Relaxed structures: Sc5InN6

In Sc5InN6, every In atom was replaced by Al or Ga. Each began in the structure of Sc5InN6, and the atoms and the lattice relaxed within its symmetry.

Sc5AlN6 (C2/m), relaxed in PBEsol (VASP):
{"group": "C2/m", "cell": {"a": 10.335, "b": 3.12, "c": 8.855, "beta": 115.36}, "sites": [["Al", "2a", 0, 0, 0], ["N", "4i", 0.0025, 0, 0.7569], ["N", "4i", 0.1564, 0.5, 0.0776], ["N", "4i", 0.1673, 0.5, 0.5847], ["Sc", "2c", 0, 0, 0.5], ["Sc", "4i", 0.1639, 0.5, 0.3292], ["Sc", "4i", 0.1688, 0.5, 0.8365]]}

Sc5GaN6 (C2/m), relaxed in PBEsol (VASP):
{"group": "C2/m", "cell": {"a": 10.374, "b": 3.14, "c": 8.928, "beta": 115.53}, "sites": [["Ga", "2a", 0, 0, 0], ["N", "4i", 0.0022, 0, 0.7502], ["N", "4i", 0.1612, 0.5, 0.08], ["N", "4i", 0.1682, 0.5, 0.5849], ["Sc", "2c", 0, 0, 0.5], ["Sc", "4i", 0.1643, 0.5, 0.3306], ["Sc", "4i", 0.1681, 0.5, 0.8349]]}

Sc5GaN6 (C2/m), held on the lattice of Sc5InN6, relaxed in PBEsol (VASP):
{"group": "C2/m", "cell": {"a": 10.539, "b": 3.192, "c": 9.017, "beta": 115.31}, "sites": [["Ga", "2a", 0, 0, 0], ["N", "4i", 0.0017, 0, 0.7503], ["N", "4i", 0.1623, 0.5, 0.0805], ["N", "4i", 0.1679, 0.5, 0.5849], ["Sc", "2c", 0, 0, 0.5], ["Sc", "4i", 0.1649, 0.5, 0.3304], ["Sc", "4i", 0.167, 0.5, 0.8349]]}
